Relaxed structures: Ti3C2Ge

Biaxial strain was applied to Ti3C2Ge in the (0001) plane. Positive strain is tensile. The atoms and the rest of the lattice relaxed, so that the only stress is the imposed one.

Ti3C2Ge (P63/mmc), relaxed in r2SCAN+SOC:
{"group": "P6_3/mmc", "cell": {"a": 3.091, "c": 17.8}, "sites": [["C", "4f", "1/3", "2/3", 0.572], ["Ge", "2b", 0, 0, 0.25], ["Ti", "2a", 0, 0, 0], ["Ti", "4f", "1/3", "2/3", 0.1328]]}

Ti3C2Ge (P63/mmc), -1.6% biaxial strain in the (0001) plane, relaxed in r2SCAN:
{"group": "P6_3/mmc", "cell": {"a": 3.041, "c": 17.958}, "sites": [["C", "4f", "1/3", "2/3", 0.5717], ["Ge", "2b", 0, 0, 0.25], ["Ti", "2a", 0, 0, 0], ["Ti", "4f", "1/3", "2/3", 0.1329]]}

Ti3C2Ge (P63/mmc), -1.6% biaxial strain in the (0001) plane, relaxed in r2SCAN+SOC:
{"group": "P6_3/mmc", "cell": {"a": 3.041, "c": 17.957}, "sites": [["C", "4f", "1/3", "2/3", 0.5717], ["Ge", "2b", 0, 0, 0.25], ["Ti", "2a", 0, 0, 0], ["Ti", "4f", "1/3", "2/3", 0.1329]]}

Ti3C2Ge (P63/mmc), -0.8% biaxial strain in the (0001) plane, relaxed in r2SCAN:
{"group": "P6_3/mmc", "cell": {"a": 3.066, "c": 17.878}, "sites": [["C", "4f", "1/3", "2/3", 0.5719], ["Ge", "2b", 0, 0, 0.25], ["Ti", "2a", 0, 0, 0], ["Ti", "4f", "1/3", "2/3", 0.1329]]}

Ti3C2Ge (P63/mmc), -0.8% biaxial strain in the (0001) plane, relaxed in r2SCAN+SOC:
{"group": "P6_3/mmc", "cell": {"a": 3.066, "c": 17.878}, "sites": [["C", "4f", "1/3", "2/3", 0.5719], ["Ge", "2b", 0, 0, 0.25], ["Ti", "2a", 0, 0, 0], ["Ti", "4f", "1/3", "2/3", 0.1329]]}

Ti3C2Ge (P63/mmc), +0.8% biaxial strain in the (0001) plane, relaxed in r2SCAN:
{"group": "P6_3/mmc", "cell": {"a": 3.115, "c": 17.724}, "sites": [["C", "4f", "1/3", "2/3", 0.5721], ["Ge", "2b", 0, 0, 0.25], ["Ti", "2a", 0, 0, 0], ["Ti", "4f", "1/3", "2/3", 0.1328]]}

Ti3C2Ge (P63/mmc), +0.8% biaxial strain in the (0001) plane, relaxed in r2SCAN+SOC:
{"group": "P6_3/mmc", "cell": {"a": 3.115, "c": 17.723}, "sites": [["C", "4f", "1/3", "2/3", 0.5721], ["Ge", "2b", 0, 0, 0.25], ["Ti", "2a", 0, 0, 0], ["Ti", "4f", "1/3", "2/3", 0.1328]]}

Ti3C2Ge (P63/mmc), +1.6% biaxial strain in the (0001) plane, relaxed in r2SCAN:
{"group": "P6_3/mmc", "cell": {"a": 3.14, "c": 17.649}, "sites": [["C", "4f", "1/3", "2/3", 0.5723], ["Ge", "2b", 0, 0, 0.25], ["Ti", "2a", 0, 0, 0], ["Ti", "4f", "1/3", "2/3", 0.1327]]}

Ti3C2Ge (P63/mmc), +1.6% biaxial strain in the (0001) plane, relaxed in r2SCAN+SOC:
{"group": "P6_3/mmc", "cell": {"a": 3.14, "c": 17.648}, "sites": [["C", "4f", "1/3", "2/3", 0.5723], ["Ge", "2b", 0, 0, 0.25], ["Ti", "2a", 0, 0, 0], ["Ti", "4f", "1/3", "2/3", 0.1327]]}

Ti3C2Ge (P63/mmc), +1.6% biaxial strain in the (0001) plane, other dimensions held, relaxed in r2SCAN:
{"group": "P6_3/mmc", "cell": {"a": 3.14, "c": 17.801}, "sites": [["C", "4f", "1/3", "2/3", 0.5721], ["Ge", "2b", 0, 0, 0.25], ["Ti", "2a", 0, 0, 0], ["Ti", "4f", "1/3", "2/3", 0.1323]]}

Ti3C2Ge (P63/mmc), +1.6% biaxial strain in the (0001) plane, other dimensions held, relaxed in r2SCAN+SOC:
{"group": "P6_3/mmc", "cell": {"a": 3.14, "c": 17.8}, "sites": [["C", "4f", "1/3", "2/3", 0.5721], ["Ge", "2b", 0, 0, 0.25], ["Ti", "2a", 0, 0, 0], ["Ti", "4f", "1/3", "2/3", 0.1323]]}
